Relaxed structures: PtPd2NiGe4

In PtPd2NiGe4, every Pd atom was replaced by Ru or Ir. Each began in the structure of PtPd2NiGe4, and the atoms and the lattice relaxed within its symmetry.

PtPd2NiGe4 (Pm), relaxed in SOGGA11 (VASP):
{"group": "Pm", "cell": {"a": 5.713, "b": 3.65, "c": 6.153, "beta": 90.19}, "sites": [["Ge", "1a", 0.1965, 0, 0.5909], ["Ge", "1a", 0.6798, 0, 0.9068], ["Ge", "1b", 0.3211, 0.5, 0.0799], ["Ge", "1b", 0.8049, 0.5, 0.4206], ["Ni", "1b", 0.4957, 0.5, 0.6953], ["Pd", "1a", 0.001, 0, 0.1904], ["Pd", "1b", 0.997, 0.5, 0.8042], ["Pt", "1a", 0.504, 0, 0.3119]]}

PtRu2NiGe4 (Pm), relaxed in r2SCAN (VASP):
{"group": "Pm", "cell": {"a": 5.633, "b": 3.257, "c": 6.496, "beta": 90.11}, "sites": [["Ge", "1a", 0.1931, 0, 0.5653], ["Ge", "1a", 0.6934, 0, 0.9254], ["Ge", "1b", 0.3002, 0.5, 0.0599], ["Ge", "1b", 0.8157, 0.5, 0.4449], ["Ni", "1b", 0.4976, 0.5, 0.7115], ["Pt", "1a", 0.5032, 0, 0.2985], ["Ru", "1a", 0.9993, 0, 0.1989], ["Ru", "1b", 0.9974, 0.5, 0.7956]]}

PtRu2NiGe4 (Pm), relaxed in PBEsol (GPAW):
{"group": "Pm", "cell": {"a": 5.641, "b": 3.22, "c": 6.46, "beta": 90.11}, "sites": [["Ge", "1a", 0.1936, 0, 0.5662], ["Ge", "1a", 0.6925, 0, 0.9258], ["Ge", "1b", 0.3009, 0.5, 0.0582], ["Ge", "1b", 0.8164, 0.5, 0.4463], ["Ni", "1b", 0.4963, 0.5, 0.7068], ["Pt", "1a", 0.5042, 0, 0.3006], ["Ru", "1a", 0.9999, 0, 0.1983], ["Ru", "1b", 0.9961, 0.5, 0.7978]]}

PtRu2NiGe4 (Pm), relaxed in SOGGA11 (VASP):
{"group": "Pm", "cell": {"a": 5.684, "b": 3.314, "c": 6.53, "beta": 90.1}, "sites": [["Ge", "1a", 0.1906, 0, 0.565], ["Ge", "1a", 0.6981, 0, 0.9277], ["Ge", "1b", 0.2984, 0.5, 0.0634], ["Ge", "1b", 0.8147, 0.5, 0.4418], ["Ni", "1b", 0.4962, 0.5, 0.7089], ["Pt", "1a", 0.5041, 0, 0.2975], ["Ru", "1a", 0.0003, 0, 0.2008], ["Ru", "1b", 0.9975, 0.5, 0.7948]]}

PtIr2NiGe4 (Pm), relaxed in r2SCAN (VASP):
{"group": "Pm", "cell": {"a": 5.439, "b": 3.64, "c": 6.206, "beta": 90.28}, "sites": [["Ge", "1a", 0.1888, 0, 0.414], ["Ge", "1a", 0.6932, 0, 0.0956], ["Ge", "1b", 0.3038, 0.5, 0.9203], ["Ge", "1b", 0.8168, 0.5, 0.5751], ["Ir", "1a", 0.9986, 0, 0.8021], ["Ir", "1b", 0.9982, 0.5, 0.204], ["Ni", "1b", 0.4978, 0.5, 0.289], ["Pt", "1a", 0.5028, 0, 0.7]]}

PtIr2NiGe4 (Pm), relaxed in SOGGA11 (VASP):
{"group": "Pm", "cell": {"a": 5.48, "b": 3.698, "c": 6.218, "beta": 90.29}, "sites": [["Ge", "1a", 0.186, 0, 0.4124], ["Ge", "1a", 0.6971, 0, 0.095], ["Ge", "1b", 0.3018, 0.5, 0.9149], ["Ge", "1b", 0.8173, 0.5, 0.5793], ["Ir", "1a", 0.0007, 0, 0.8006], ["Ir", "1b", 0.997, 0.5, 0.2026], ["Ni", "1b", 0.4958, 0.5, 0.2943], ["Pt", "1a", 0.5043, 0, 0.701]]}
